Relaxed structures: Mo3VSe8

One point defect at a time was put into Mo3VSe8: Se vacancy (site 2 of 4); Mo vacancy (site 3 of 3). The perfect cell has 24 atoms. Its lattice was held, and the atoms relaxed.

A neutral Se vacancy (site 2 of 4) in Mo3VSe8 (Pmm2), 24-atom cell, spin-polarized, relaxed in r2SCAN+rVV10:
23
Lattice="-6.6177 0 0 3.3089 0 5.7436 0 12.9081 0" pbc="T T T"
Mo -3.301 6.446 0.921
Mo -0.008 6.446 0.921
Se -3.311 1.657 0.958
Se 0.002 1.657 0.958
Se -3.31 11.254 0.959
Se 0.001 11.254 0.959
Mo -4.963 0 1.916
Mo -1.654 0.002 1.915
Se -1.654 4.83 1.913
Se -1.654 8.068 1.914
Se -4.963 7.959 1.966
Se -1.654 1.655 3.83
Se 1.654 1.656 3.828
V -1.654 6.469 3.836
Se -1.654 11.258 3.829
Se 1.654 11.255 3.83
V 1.654 6.507 3.93
Se -3.295 4.851 4.714
Se -0.014 4.851 4.714
Mo -3.309 0.001 4.788
Mo 0 0.001 4.788
Se -3.304 8.099 4.796
Se -0.005 8.099 4.796

A neutral Se vacancy (site 2 of 4) in Mo3VSe8 (Pmm2), 24-atom cell, spin-polarized, relaxed in rVV10:
23
Lattice="-6.7183 0 0 3.3592 0 5.8305 0 12.9497 0" pbc="T T T"
Mo -3.375 6.46 0.942
Mo 0.016 6.46 0.942
Se -3.361 1.685 0.969
Se 0.002 1.685 0.969
Se -3.361 11.264 0.97
Se 0.002 11.264 0.97
Mo -1.68 -0.001 1.94
Se -1.68 4.825 1.946
Se -1.68 8.107 1.944
Mo -5.039 12.947 1.942
Se -5.039 8.017 2.018
Se -1.68 1.683 3.884
Se 1.68 1.684 3.883
V -1.68 6.498 3.877
Se -1.68 11.268 3.883
Se 1.68 11.265 3.884
V 1.68 6.533 3.991
Se -3.353 4.853 4.786
Se -0.006 4.853 4.786
Se -3.354 8.138 4.876
Se -0.005 8.138 4.876
Mo -3.359 12.948 4.857
Mo 0 12.948 4.857

A neutral Mo vacancy (site 3 of 3) in Mo3VSe8 (Pmm2), 24-atom cell, relaxed in r2SCAN+rVV10:
{"group": "Amm2", "cell": {"a": 12.908, "b": 6.618, "c": 11.487}, "sites": [["Mo", "2a", 0, 0, 0.9154], ["Mo", "2b", 0.5, 0, 0.0818], ["Mo", "2b", 0.5, 0, 0.5829], ["Mo", "4d", 0, 0.2475, 0.6679], ["Se", "4c", 0.1266, 0, 0.5842], ["Se", "4c", 0.1273, 0, 0.0835], ["Se", "4c", 0.3758, 0, 0.913], ["Se", "4c", 0.3769, 0, 0.413], ["Se", "8f", 0.1261, 0.2491, 0.334], ["Se", "8f", 0.3744, 0.2496, 0.169], ["V", "4e", 0.5, 0.2485, 0.8338]]}

A neutral Mo vacancy (site 3 of 3) in Mo3VSe8 (Pmm2), 24-atom cell, relaxed in rVV10:
{"group": "Amm2", "cell": {"a": 12.95, "b": 6.718, "c": 11.661}, "sites": [["Mo", "2a", 0, 0, 0.916], ["Mo", "2b", 0.5, 0, 0.0826], ["Mo", "2b", 0.5, 0, 0.5831], ["Mo", "4d", 0, 0.2488, 0.6675], ["Se", "4c", 0.1281, 0, 0.5834], ["Se", "4c", 0.1296, 0, 0.0833], ["Se", "4c", 0.3744, 0, 0.9132], ["Se", "4c", 0.375, 0, 0.4131], ["Se", "8f", 0.1277, 0.2481, 0.3343], ["Se", "8f", 0.3724, 0.2498, 0.1691], ["V", "4e", 0.5, 0.2494, 0.8334]]}
